Relaxed structures: Cu3VTe4

In Cu3VTe4, every Te atom was replaced by S or Se. Each began in the structure of Cu3VTe4, and the atoms and the lattice relaxed within its symmetry.

Cu3VTe4 (P-43m), relaxed in PBEsol (GPAW):
{"group": "P-43m", "cell": {"a": 5.801}, "sites": [["Cu", "3d", 0, 0, 0.5], ["Te", "4e", 0.2554, 0.2554, 0.2554], ["V", "1a", 0, 0, 0]]}
